Computed properties of AlNbRu6 (P4/mmm)

This crystal was modelled from TaNbRu6 (P4/mmm; itself made from NbRu3 by substitution) by replacing Ta by Al.

We optimised the atoms and lattice with plane-wave r2SCAN in VASP, keeping the symmetry. For comparison we relaxed it with the machine-learned potential SevenNet-l3i5 and optB88-vdW (VASP).

Computing times, on virtual CPUs of a shared Intel Xeon server
Method | k-points | One run
r2SCAN (VASP) | 10×10×5 | 2.3 min on 2 CPUs
optB88-vdW (VASP) | 10×10×5 | 2.1 min on 2 CPUs
revTPSS (VASP) | 10×10×5 | 9.4 min on 1 CPU
SevenNet-l3i5 | n/a | under 1 s on 1 CPU
One run is the wall time to compute the 8-atom cell from scratch, at fixed geometry with those k-points, plus any analysis of its bands, orbitals and charges, which differs between methods.

The density of states is a broadened average over interpolated bands, and can be 20% or more from the value at the Fermi level itself.

The crystal is tetragonal (P4/mmm). Its primitive cell in extended XYZ format, in Å:
8
Lattice="0 2.7299 -2.7299 0 2.7299 2.7299 7.5938 0 0" pbc="T T T"
Nb 0 0 0
Ru 0 2.73 0
Ru 1.946 1.365 -1.365
Ru 1.946 1.365 1.365
Ru 3.797 2.73 0
Ru 5.648 1.365 -1.365
Ru 5.648 1.365 1.365
Al 3.797 0 0

Formation energy (eV/atom): r2SCAN gives −0.098, SevenNet-l3i5 gives −0.148, optB88-vdW gives −0.096
Volume per atom (Å³): r2SCAN gives 14.15, SevenNet-l3i5 gives 14.49, optB88-vdW gives 14.39
Bulk modulus (GPa): SevenNet-l3i5 gives 263
Density of states at E_F (states/eV per atom): r2SCAN gives 1.24, optB88-vdW gives 1.34

It has no band gap in r2SCAN, and the states at the Fermi level are mainly Ru d.

At 0 K, SevenNet-l3i5 finds it unstable, with imaginary vibration in a supercell of 32 atoms (down to 45i cm⁻¹).